Relaxed structures: SrLaGe4

One point defect at a time was put into SrLaGe4: Sr vacancy; Sr-on-La antisite. The perfect cell has 30 atoms. Its lattice was held, and the atoms relaxed.

A neutral Sr vacancy in SrLaGe4 (I-4m2), 30-atom cell, relaxed in r2SCAN:
29
Lattice="4.5772 9.1544 0 9.1544 -4.5772 0 -2.2886 6.8658 -7.0762" pbc="T T T"
Ge 4.596 4.671 -5.859
Ge 9.213 9.08 -5.862
Ge -0.06 9.219 -5.861
Ge 4.552 13.633 -5.858
Ge 4.581 9.152 -5.835
Ge 6.852 4.298 -4.805
Ge 11.454 9.433 -4.808
Ge 2.285 4.576 -4.747
Ge 6.934 9.138 -4.691
Ge 2.223 9.167 -4.695
La 4.592 2.296 -3.563
La 9.139 2.278 -3.562
La 4.565 6.879 -3.524
La 9.154 6.861 -3.543
La 4.585 11.423 -3.524
Ge 6.845 -0.067 -2.396
Ge 6.877 4.642 -2.395
Ge 2.287 4.571 -2.341
Ge 11.702 4.562 -2.285
Ge 6.581 9.163 -2.281
Ge 6.869 2.287 -1.251
Ge 6.808 -2.347 -1.226
Ge 2.388 2.261 -1.227
Ge 11.35 2.304 -1.229
Ge 6.937 6.923 -1.225
Sr 4.552 0.023 -0.007
Sr 9.128 -0.028 -0.004
Sr 9.181 4.549 -0.008
Sr 4.603 4.6 -0.003

A neutral Sr vacancy in SrLaGe4 (I-4m2), 30-atom cell, relaxed in PBEsol:
29
Lattice="4.4767 8.9535 0 8.9535 -4.4767 0 -2.2384 6.7151 -7.1834" pbc="T T T"
Ge 4.503 4.56 -5.972
Ge 4.456 13.352 -5.972
Ge 9.019 8.867 -5.941
Ge -0.069 9.044 -5.941
Ge 4.472 8.953 -5.926
Ge 6.694 4.063 -4.89
Ge 11.213 9.341 -4.882
Ge 2.243 4.469 -4.812
Ge 6.776 8.925 -4.734
Ge 2.171 8.972 -4.727
La 4.454 2.235 -3.583
La 8.975 2.233 -3.585
La 4.476 6.689 -3.613
La 8.951 6.714 -3.599
La 4.477 11.215 -3.614
Ge 6.693 -0.07 -2.457
Ge 6.739 4.539 -2.466
Ge 2.238 4.477 -2.384
Ge 11.613 4.453 -2.302
Ge 6.313 8.974 -2.309
Ge 6.614 -2.315 -1.254
Ge 6.712 2.237 -1.268
Ge 6.8 6.781 -1.256
Ge 2.319 2.215 -1.225
Ge 11.105 2.263 -1.224
Sr 4.439 0.034 -0.003
Sr 8.917 -0.037 -0.008
Sr 8.984 4.438 -0.004
Sr 4.511 4.511 -0.007

A neutral Sr-on-La antisite in SrLaGe4 (I-4m2), 30-atom cell, relaxed in r2SCAN:
{"group": "I-4", "cell": {"a": 10.235, "c": 14.152}, "sites": [["Ge", "4e", 0, 0, 0.4153], ["Ge", "4f", 0, 0.5, 0.6632], ["Ge", "8g", 0.0977, 0.6985, 0.0836], ["Ge", "8g", 0.1011, 0.2014, 0.1652], ["Ge", "8g", 0.1013, 0.2018, 0.338], ["Ge", "8g", 0.1035, 0.6981, 0.9144], ["La", "8g", 0.0998, 0.7006, 0.5], ["Sr", "2a", 0, 0, 0], ["Sr", "2c", 0, 0.5, 0.25], ["Sr", "8g", 0.0991, 0.1981, 0.7513]]}

A neutral Sr-on-La antisite in SrLaGe4 (I-4m2), 30-atom cell, relaxed in PBEsol:
{"group": "I-4", "cell": {"a": 10.01, "c": 14.367}, "sites": [["Ge", "4e", 0, 0, 0.4139], ["Ge", "4f", 0, 0.5, 0.1661], ["Ge", "8g", 0.0971, 0.1982, 0.8329], ["Ge", "8g", 0.1013, 0.7013, 0.9161], ["Ge", "8g", 0.1018, 0.7015, 0.0877], ["Ge", "8g", 0.1042, 0.1976, 0.6654], ["La", "8g", 0.0996, 0.2007, 0.2499], ["Sr", "2a", 0, 0, 0], ["Sr", "2d", 0, 0.5, 0.75], ["Sr", "8g", 0.099, 0.6983, 0.5012]]}
